Relaxed structures: Ti5ZnGa2

Films of Ti5ZnGa2 with (100) faces were cut to different thicknesses. Each has the bulk's composition, and bare surfaces. Indices refer to the conventional cell of the ordered crystal (I4/mmm). On the tetragonal axes of the simpler crystal in which Ti and Zn aren't told apart, (100) is of the type {110}. The in-plane lattice was held at the bulk's, and all atoms relaxed.

The (100) surface of Ti5ZnGa2 (I4/mmm), 4.0 Å film, relaxed in r2SCAN:
16
Lattice="15.805 0 0 0 3.9982 0 0 0 14.9851" pbc="T T F"
Ti 1.965 0 6.549
Ti 5.776 0 6.501
Ti 10.029 0 6.501
Ti 13.84 0 6.549
Ga 3.91 1.999 6.452
Ga 11.895 1.999 6.452
Ti 7.902 1.999 6.62
Zn 0 1.999 6.712
Zn 7.902 0 8.274
Ti 0 0 8.366
Ti 5.938 1.999 8.436
Ti 9.867 1.999 8.436
Ga 3.992 0 8.534
Ga 11.813 0 8.534
Ti 2.127 1.999 8.484
Ti 13.678 1.999 8.484

The (100) surface of Ti5ZnGa2 (I4/mmm), 4.0 Å film, relaxed in PBEsol:
16
Lattice="15.6112 0 0 0 3.9689 0 0 0 14.9851" pbc="T T F"
Ti 5.726 0 6.508
Ti 9.886 0 6.508
Ga 3.868 1.984 6.465
Ga 11.744 1.984 6.465
Ti 1.925 0 6.56
Ti 13.686 0 6.56
Ti 7.806 1.984 6.612
Zn 0 1.984 6.695
Zn 7.806 0 8.29
Ti 0 0 8.373
Ti 5.88 1.984 8.425
Ti 9.731 1.984 8.425
Ga 3.938 0 8.52
Ga 11.673 0 8.52
Ti 2.08 1.984 8.477
Ti 13.531 1.984 8.477

The (100) surface of Ti5ZnGa2 (I4/mmm), 6.0 Å film, relaxed in r2SCAN:
24
Lattice="15.805 0 0 0 3.9982 0 0 0 16.9701" pbc="T T F"
Ga 4.025 1.999 6.35
Ga 11.779 1.999 6.35
Ti 5.88 0 6.464
Ti 9.925 0 6.464
Ti 2.099 0 6.583
Ti 13.706 0 6.583
Ti 7.902 1.999 6.58
Zn 0 1.999 6.71
Ti 0 0 8.485
Ga 4.071 0 8.485
Zn 7.902 0 8.485
Ga 11.734 0 8.485
Ti 2.211 1.999 8.485
Ti 5.969 1.999 8.485
Ti 9.836 1.999 8.485
Ti 13.594 1.999 8.485
Zn 0 1.999 10.26
Ti 2.099 0 10.387
Ti 13.706 0 10.387
Ti 7.902 1.999 10.39
Ti 5.88 0 10.506
Ti 9.925 0 10.506
Ga 4.025 1.999 10.62
Ga 11.779 1.999 10.62

The (100) surface of Ti5ZnGa2 (I4/mmm), 6.0 Å film, relaxed in PBEsol:
24
Lattice="15.6112 0 0 0 3.9689 0 0 0 16.9701" pbc="T T F"
Ga 3.972 1.984 6.38
Ga 11.639 1.984 6.38
Ti 5.835 0 6.485
Ti 9.776 0 6.485
Ti 2.047 0 6.611
Ti 13.564 0 6.611
Ti 7.806 1.984 6.608
Zn 0 1.984 6.695
Ti 0 0 8.485
Ga 4.019 0 8.485
Zn 7.806 0 8.485
Ga 11.592 0 8.485
Ti 2.166 1.984 8.485
Ti 5.89 1.984 8.485
Ti 9.721 1.984 8.485
Ti 13.445 1.984 8.485
Zn 0 1.984 10.275
Ti 2.047 0 10.359
Ti 13.564 0 10.359
Ti 7.806 1.984 10.362
Ti 5.835 0 10.485
Ti 9.776 0 10.485
Ga 3.972 1.984 10.59
Ga 11.639 1.984 10.59

The (100) surface of Ti5ZnGa2 (I4/mmm), 7.9 Å film, relaxed in r2SCAN:
32
Lattice="15.805 0 0 0 3.9982 0 0 0 18.9552" pbc="T T F"
Ga 4.03 1.999 6.366
Ga 11.775 1.999 6.366
Ti 2.093 0 6.499
Ti 13.712 0 6.499
Ti 5.929 0 6.552
Ti 9.876 0 6.552
Zn 0 1.999 6.571
Ti 7.902 1.999 6.71
Ti 0 0 8.323
Ga 3.986 0 8.425
Ga 11.819 0 8.425
Ti 2.084 1.999 8.409
Ti 13.721 1.999 8.409
Ti 5.88 1.999 8.526
Ti 9.925 1.999 8.526
Zn 7.902 0 8.58
Ti 2.023 0 10.429
Ti 13.782 0 10.429
Zn 0 1.999 10.375
Ti 5.819 0 10.547
Ti 9.986 0 10.547
Ga 3.916 1.999 10.53
Ga 11.889 1.999 10.53
Ti 7.902 1.999 10.632
Ti 0 0 12.245
Zn 7.902 0 12.384
Ti 1.974 1.999 12.403
Ti 13.831 1.999 12.403
Ti 5.809 1.999 12.456
Ti 9.996 1.999 12.456
Ga 3.872 0 12.589
Ga 11.933 0 12.589

The (100) surface of Ti5ZnGa2 (I4/mmm), 7.9 Å film, relaxed in PBEsol:
32
Lattice="15.6112 0 0 0 3.9689 0 0 0 18.9552" pbc="T T F"
Ga 3.978 1.984 6.4
Ga 11.633 1.984 6.4
Ti 2.038 0 6.525
Ti 13.574 0 6.525
Ti 5.874 0 6.567
Ti 9.737 0 6.567
Zn 0 1.984 6.58
Ti 7.806 1.984 6.729
Ti 0 0 8.343
Ga 3.932 0 8.432
Ga 11.679 0 8.432
Ti 2.051 1.984 8.423
Ti 13.56 1.984 8.423
Ti 5.813 1.984 8.53
Ti 9.799 1.984 8.53
Zn 7.806 0 8.583
Ti 1.993 0 10.426
Ti 13.618 0 10.426
Zn 0 1.984 10.372
Ti 5.754 0 10.532
Ti 9.857 0 10.532
Ga 3.873 1.984 10.524
Ga 11.738 1.984 10.524
Ti 7.806 1.984 10.612
Ti 0 0 12.226
Zn 7.806 0 12.376
Ti 1.932 1.984 12.388
Ti 5.768 1.984 12.431
Ti 9.843 1.984 12.431
Ti 13.68 1.984 12.388
Ga 3.828 0 12.556
Ga 11.784 0 12.556

The (100) surface of Ti5ZnGa2 (I4/mmm), 9.9 Å film, relaxed in r2SCAN:
40
Lattice="15.805 0 0 0 3.9982 0 0 0 20.9403" pbc="T T F"
Ga 3.961 1.999 6.375
Ga 11.844 1.999 6.375
Ti 5.879 0 6.475
Ti 9.926 0 6.475
Ti 2.029 0 6.571
Ti 13.776 0 6.571
Ti 7.902 1.999 6.592
Zn 0 1.999 6.675
Ti 0 0 8.45
Ga 4.005 0 8.419
Zn 7.902 0 8.442
Ga 11.8 0 8.419
Ti 2.093 1.999 8.494
Ti 5.91 1.999 8.452
Ti 9.895 1.999 8.452
Ti 13.711 1.999 8.494
Ti 2.103 0 10.47
Ti 5.907 0 10.47
Ti 9.898 0 10.47
Ti 13.702 0 10.47
Zn 0 1.999 10.47
Ga 4.013 1.999 10.47
Ti 7.902 1.999 10.47
Ga 11.792 1.999 10.47
Ti 2.093 1.999 12.446
Ti 13.711 1.999 12.446
Ti 0 0 12.491
Ga 4.005 0 12.521
Zn 7.902 0 12.498
Ga 11.8 0 12.521
Ti 5.91 1.999 12.488
Ti 9.895 1.999 12.488
Zn 0 1.999 14.265
Ti 7.902 1.999 14.348
Ti 2.029 0 14.37
Ti 13.776 0 14.37
Ti 5.879 0 14.466
Ti 9.926 0 14.466
Ga 3.961 1.999 14.565
Ga 11.844 1.999 14.565

The (100) surface of Ti5ZnGa2 (I4/mmm), 9.9 Å film, relaxed in PBEsol:
40
Lattice="15.6112 0 0 0 3.9689 0 0 0 20.9403" pbc="T T F"
Ga 3.916 1.984 6.412
Ga 11.695 1.984 6.412
Ti 5.829 0 6.501
Ti 9.782 0 6.501
Ti 1.99 0 6.6
Ti 13.621 0 6.6
Ti 7.806 1.984 6.624
Zn 0 1.984 6.684
Ga 3.955 0 8.435
Ga 11.656 0 8.435
Ti 0 0 8.466
Zn 7.806 0 8.459
Ti 2.062 1.984 8.51
Ti 5.847 1.984 8.465
Ti 9.764 1.984 8.465
Ti 13.549 1.984 8.51
Ti 2.067 0 10.47
Ti 5.849 0 10.47
Ti 9.762 0 10.47
Ti 13.544 0 10.47
Zn 0 1.984 10.47
Ga 3.971 1.984 10.47
Ti 7.806 1.984 10.47
Ga 11.64 1.984 10.47
Ti 2.062 1.984 12.43
Ti 13.549 1.984 12.43
Ti 0 0 12.474
Ga 3.955 0 12.505
Zn 7.806 0 12.481
Ga 11.656 0 12.505
Ti 5.847 1.984 12.476
Ti 9.764 1.984 12.476
Ti 1.99 0 14.34
Ti 13.621 0 14.34
Zn 0 1.984 14.257
Ti 7.806 1.984 14.316
Ti 5.829 0 14.439
Ti 9.782 0 14.439
Ga 3.916 1.984 14.529
Ga 11.695 1.984 14.529
